Relaxed structures: CrTa2NbC4

In CrTa2NbC4, one Nb atom in 4 was replaced by Mn, Zr or Hf. All runs used one cell of 32 atoms, in which the atoms and the lattice relaxed.

CrTa2NbC4 (R3m), spin-polarized, relaxed in r2SCAN:
{"group": "R3m", "cell": {"a": 3.142, "c": 29.961}, "sites": [["C", "3a", 0, 0, 0.1221], ["C", "3a", 0, 0, 0.3791], ["C", "3a", 0, 0, 0.6261], ["C", "3a", 0, 0, 0.8733], ["Cr", "3a", 0, 0, 0.7494], ["Nb", "3a", 0, 0, 0.0038], ["Ta", "3a", 0, 0, 0.2501], ["Ta", "3a", 0, 0, 0.4961]]}

CrTa2NbC4 (R3m), spin-polarized, relaxed in PBEsol:
{"group": "R3m", "cell": {"a": 3.114, "c": 29.582}, "sites": [["C", "3a", 0, 0, 0.1271], ["C", "3a", 0, 0, 0.3733], ["C", "3a", 0, 0, 0.6194], ["C", "3a", 0, 0, 0.8799], ["Cr", "3a", 0, 0, 0.2503], ["Nb", "3a", 0, 0, 0.9956], ["Ta", "3a", 0, 0, 0.5045], ["Ta", "3a", 0, 0, 0.7499]]}

Mn substituting for Nb in CrTa2NbC4 (R3m), 1 in 4, spin-polarized, relaxed in r2SCAN:
{"group": "R3m", "cell": {"a": 6.259, "c": 30.013}, "sites": [["C", "3a", 0, 0, 0.1264], ["C", "3a", 0, 0, 0.3736], ["C", "3a", 0, 0, 0.6207], ["C", "3a", 0, 0, 0.8779], ["C", "9b", 0.001, 0.5005, 0.8778], ["C", "9b", 0.0083, 0.5042, 0.6222], ["C", "9b", 0.1671, 0.3342, 0.4597], ["C", "9b", 0.168, 0.336, 0.7073], ["Cr", "3a", 0, 0, 0.2491], ["Cr", "9b", 0.0007, 0.5004, 0.2509], ["Mn", "3a", 0, 0, 0.9982], ["Nb", "9b", 0.0028, 0.5014, 0.9957], ["Ta", "3a", 0, 0, 0.5026], ["Ta", "3a", 0, 0, 0.7508], ["Ta", "9b", 0.0008, 0.5004, 0.5039], ["Ta", "9b", 0.0014, 0.5007, 0.7495]]}

Mn substituting for Nb in CrTa2NbC4 (R3m), 1 in 4, spin-polarized, relaxed in PBEsol (doubtful: this method may have relaxed the cell to another structure than the given one):
{"group": "R3m", "cell": {"a": 6.188, "c": 29.47}, "sites": [["C", "3a", 0, 0, 0.1263], ["C", "3a", 0, 0, 0.3721], ["C", "3a", 0, 0, 0.617], ["C", "3a", 0, 0, 0.8789], ["C", "9b", 0.0009, 0.5004, 0.1264], ["C", "9b", 0.0048, 0.5024, 0.881], ["C", "9b", 0.0211, 0.5105, 0.6223], ["C", "9b", 0.1674, 0.3348, 0.7054], ["Cr", "3a", 0, 0, 0.2439], ["Cr", "9b", 0.1778, 0.3556, 0.5847], ["Mn", "3a", 0, 0, 0.0085], ["Nb", "9b", 0.0042, 0.5021, 0.9939], ["Ta", "3a", 0, 0, 0.5076], ["Ta", "3a", 0, 0, 0.7469], ["Ta", "9b", 0.0016, 0.5008, 0.7487], ["Ta", "9b", 0.1669, 0.3338, 0.8371]]}

Zr substituting for Nb in CrTa2NbC4 (R3m), 1 in 4, spin-polarized, relaxed in r2SCAN:
{"group": "R3m", "cell": {"a": 6.304, "c": 30.069}, "sites": [["C", "3a", 0, 0, 0.1222], ["C", "3a", 0, 0, 0.3788], ["C", "3a", 0, 0, 0.6258], ["C", "3a", 0, 0, 0.8732], ["C", "9b", 0.0006, 0.5003, 0.1225], ["C", "9b", 0.0078, 0.5039, 0.3797], ["C", "9b", 0.1669, 0.3338, 0.2065], ["C", "9b", 0.1688, 0.3377, 0.9585], ["Cr", "3a", 0, 0, 0.7497], ["Cr", "9b", 0.168, 0.336, 0.0833], ["Nb", "9b", 0.1672, 0.3343, 0.3373], ["Ta", "3a", 0, 0, 0.2495], ["Ta", "3a", 0, 0, 0.4963], ["Ta", "9b", 0.0006, 0.5003, 0.2497], ["Ta", "9b", 0.1667, 0.3334, 0.8294], ["Zr", "3a", 0, 0, 0.0038]]}

Zr substituting for Nb in CrTa2NbC4 (R3m), 1 in 4, spin-polarized, relaxed in PBEsol:
{"group": "R3m", "cell": {"a": 6.247, "c": 29.653}, "sites": [["C", "3a", 0, 0, 0.1273], ["C", "3a", 0, 0, 0.3736], ["C", "3a", 0, 0, 0.6198], ["C", "3a", 0, 0, 0.8804], ["C", "9b", 0, 0.5, 0.1273], ["C", "9b", 0.0038, 0.5019, 0.3742], ["C", "9b", 0.1672, 0.3344, 0.2128], ["C", "9b", 0.1707, 0.3414, 0.9518], ["Cr", "3a", 0, 0, 0.2513], ["Cr", "9b", 0.0072, 0.5036, 0.2492], ["Nb", "9b", 0.0003, 0.5001, 0.9958], ["Ta", "3a", 0, 0, 0.5037], ["Ta", "3a", 0, 0, 0.7508], ["Ta", "9b", 0.0001, 0.5001, 0.7501], ["Ta", "9b", 0.1667, 0.3335, 0.8382], ["Zr", "3a", 0, 0, 0.9948]]}

Hf substituting for Nb in CrTa2NbC4 (R3m), 1 in 4, spin-polarized, relaxed in r2SCAN:
{"group": "R3m", "cell": {"a": 6.297, "c": 30.039}, "sites": [["C", "3a", 0, 0, 0.1221], ["C", "3a", 0, 0, 0.3789], ["C", "3a", 0, 0, 0.6258], ["C", "3a", 0, 0, 0.8732], ["C", "9b", 0.0003, 0.5002, 0.1224], ["C", "9b", 0.0051, 0.5026, 0.3793], ["C", "9b", 0.1668, 0.3336, 0.2065], ["C", "9b", 0.1679, 0.3358, 0.9588], ["Cr", "3a", 0, 0, 0.7497], ["Cr", "9b", 0.1678, 0.3355, 0.0833], ["Hf", "3a", 0, 0, 0.0037], ["Nb", "9b", 0.1673, 0.3345, 0.3374], ["Ta", "3a", 0, 0, 0.2497], ["Ta", "3a", 0, 0, 0.4963], ["Ta", "9b", 0.0006, 0.5003, 0.2498], ["Ta", "9b", 0.1667, 0.3335, 0.8294]]}

Hf substituting for Nb in CrTa2NbC4 (R3m), 1 in 4, spin-polarized, relaxed in PBEsol:
{"group": "R3m", "cell": {"a": 6.242, "c": 29.636}, "sites": [["C", "3a", 0, 0, 0.1272], ["C", "3a", 0, 0, 0.3736], ["C", "3a", 0, 0, 0.6197], ["C", "3a", 0, 0, 0.8802], ["C", "9b", 0.0023, 0.5011, 0.374], ["C", "9b", 0.1667, 0.3334, 0.4606], ["C", "9b", 0.167, 0.3341, 0.2129], ["C", "9b", 0.1693, 0.3385, 0.9522], ["Cr", "3a", 0, 0, 0.251], ["Cr", "9b", 0.0058, 0.5029, 0.2494], ["Hf", "3a", 0, 0, 0.9952], ["Nb", "9b", 0.0005, 0.5003, 0.9957], ["Ta", "3a", 0, 0, 0.5039], ["Ta", "3a", 0, 0, 0.7505], ["Ta", "9b", 0.1667, 0.3334, 0.0835], ["Ta", "9b", 0.1667, 0.3334, 0.8381]]}
